Computed properties of IrBiTe (Pmn21)

This crystal was built from IrAsTe (Pmn21) by replacing As by Bi.

Structure relaxed by r2SCAN in the program VASP. Also run on that structure: the hybrid HSE06 (VASP). Relaxed separately: PBEsol (VASP) and the machine-learned potential MACE-MPA-0.

Computing times, on virtual CPUs of a shared Intel Xeon server
Method | k-points | One run
r2SCAN (VASP) | 9×7×6 | not given
r2SCAN (GPAW) | 9×7×6 | 3.1 min on 8 CPUs
PBEsol (VASP) | 9×7×6 | not given
SCAN (GPAW) | 9×7×6 | 4.8 min on 6 CPUs
HSE06 (VASP) | 8×6×6 | not given
MACE-MPA-0 | n/a | under 1 s on 1 CPU
One run is the wall time to compute the 6-atom cell from scratch, at fixed geometry with those k-points, plus any analysis of its bands, orbitals and charges, which differs between methods. HSE06 (VASP) takes its exact exchange from every second k-point along each axis.

HSE06 tends to make a metal's bands too wide and its moments too large, so a GGA is often nearer to measurement. The density of states is a broadened average over interpolated bands, and can be 20% or more from the value at the Fermi level itself.

Property | r2SCAN | HSE06 | PBEsol | MACE-MPA-0
Formation energy (eV/atom) | −0.295 | n/a | −0.227 | −0.244
Volume per atom (Å³) | 24.63 | n/a | 24.15 | 25.23
Bulk modulus (GPa) | 113 | n/a | 117 | 108
Density of states at E_F (states/eV per atom) | 0.14 | 0.06 | 0.18 | n/a
Shear modulus (GPa) | 64 | n/a | 59 | 47
Debye temperature from elasticity (K) | 263 | n/a | 254 | 229
Highest phonon at Γ (cm⁻¹) | n/a | n/a | 201 | 172

It has no band gap in r2SCAN. It has none in HSE06 either. VdW-DF2 in the program VASP disagrees on the volume per atom, giving 27.99 Å³. Local-orbital optB88-vdW in the program SIESTA disagrees on the formation energy, giving −0.056 eV/atom.

At 0 K, PBEsol finds no imaginary vibration at the zone centre.

{"space_group": "Pmn21 (No. 31)", "abc_angstrom": [4.133, 5.454, 6.556], "angles": [90, 90, 90], "sites": [["Bi", "2a", 0, 0.0222, 0.3596], ["Te", "2a", 0, 0.4642, 0.6281], ["Ir", "2a", 0, 0.2634, 0.9961]]}